Relaxed structures: K2PtF6

In K2PtF6, every Pt atom was replaced by Sn, Re or Ir. Each began in the structure of K2PtF6, and the atoms and the lattice relaxed within its symmetry.

K2PtF6 (P-3m1), relaxed in optB88-vdW (SIESTA):
{"group": "P-3m1", "cell": {"a": 5.759, "c": 4.491}, "sites": [["F", "6i", 0.1676, 0.3352, 0.2336], ["K", "2d", "1/3", "2/3", 0.7252], ["Pt", "1a", 0, 0, 0]]}

K2SnF6 (P-3), relaxed in PBEsol (VASP):
{"group": "P-3", "cell": {"a": 5.918, "c": 4.627}, "sites": [["F", "6g", 0.1234, 0.8, 0.2328], ["K", "2d", "1/3", "2/3", 0.6934], ["Sn", "1a", 0, 0, 0]]}

K2SnF6 (P-3), relaxed in optB88-vdW (SIESTA):
{"group": "P-3", "cell": {"a": 5.872, "c": 4.515}, "sites": [["F", "6g", 0.1519, 0.8156, 0.239], ["K", "2d", "1/3", "2/3", 0.7191], ["Sn", "1a", 0, 0, 0]]}

K2IrF6 (P-3m1), spin-polarized, relaxed in PBEsol (VASP):
{"group": "P-3m1", "cell": {"a": 5.773, "c": 4.592}, "sites": [["F", "6i", 0.1645, 0.329, 0.2289], ["Ir", "1a", 0, 0, 0], ["K", "2d", "1/3", "2/3", 0.7152]]}

K2IrF6 (P-3m1), spin-polarized, relaxed in optB88-vdW (SIESTA):
{"group": "P-3m1", "cell": {"a": 5.748, "c": 4.474}, "sites": [["F", "6i", 0.1668, 0.3336, 0.2364], ["Ir", "1a", 0, 0, 0], ["K", "2d", "1/3", "2/3", 0.7237]]}
